Relaxed structures: IrAl

In IrAl, one Al atom in 16 was replaced by Si, Zn or Ga. All runs used one cell of 32 atoms, in which the atoms and the lattice relaxed.

Si substituting for Al in IrAl (Pm-3m), 1 in 16, relaxed in r2SCAN (VASP):
{"group": "Fm-3m", "cell": {"a": 11.971}, "sites": [["Al", "4b", 0, 0, 0.5], ["Al", "8c", 0.25, 0.25, 0.25], ["Al", "24d", 0, 0.25, 0.25], ["Al", "24e", 0, 0, 0.2521], ["Ir", "32f", 0.123, 0.123, 0.123], ["Ir", "32f", 0.1255, 0.1255, 0.3745], ["Si", "4a", 0, 0, 0]]}

Si substituting for Al in IrAl (Pm-3m), 1 in 16, relaxed in PBEsol (VASP):
{"group": "Fm-3m", "cell": {"a": 11.959}, "sites": [["Al", "4b", 0, 0, 0.5], ["Al", "8c", 0.25, 0.25, 0.25], ["Al", "24d", 0, 0.25, 0.25], ["Al", "24e", 0, 0, 0.2521], ["Ir", "32f", 0.123, 0.123, 0.123], ["Ir", "32f", 0.1256, 0.1256, 0.3744], ["Si", "4a", 0, 0, 0]]}

Zn substituting for Al in IrAl (Pm-3m), 1 in 16, relaxed in r2SCAN (VASP):
{"group": "Fm-3m", "cell": {"a": 11.975}, "sites": [["Al", "4b", 0, 0, 0.5], ["Al", "8c", 0.25, 0.25, 0.25], ["Al", "24d", 0, 0.25, 0.25], ["Al", "24e", 0, 0, 0.2487], ["Ir", "32f", 0.1246, 0.1246, 0.3754], ["Ir", "32f", 0.1263, 0.1263, 0.1263], ["Zn", "4a", 0, 0, 0]]}

Zn substituting for Al in IrAl (Pm-3m), 1 in 16, relaxed in PBEsol (VASP):
{"group": "Fm-3m", "cell": {"a": 11.959}, "sites": [["Al", "4b", 0, 0, 0.5], ["Al", "8c", 0.25, 0.25, 0.25], ["Al", "24d", 0, 0.25, 0.25], ["Al", "24e", 0, 0, 0.2486], ["Ir", "32f", 0.1246, 0.1246, 0.3754], ["Ir", "32f", 0.1262, 0.1262, 0.1262], ["Zn", "4a", 0, 0, 0]]}

Ga substituting for Al in IrAl (Pm-3m), 1 in 16, relaxed in r2SCAN (VASP):
{"group": "Fm-3m", "cell": {"a": 11.987}, "sites": [["Al", "4b", 0, 0, 0.5], ["Al", "8c", 0.25, 0.25, 0.25], ["Al", "24d", 0, 0.25, 0.25], ["Al", "24e", 0, 0, 0.2506], ["Ga", "4a", 0, 0, 0], ["Ir", "32f", 0.1249, 0.1249, 0.3751], ["Ir", "32f", 0.1254, 0.1254, 0.1254]]}
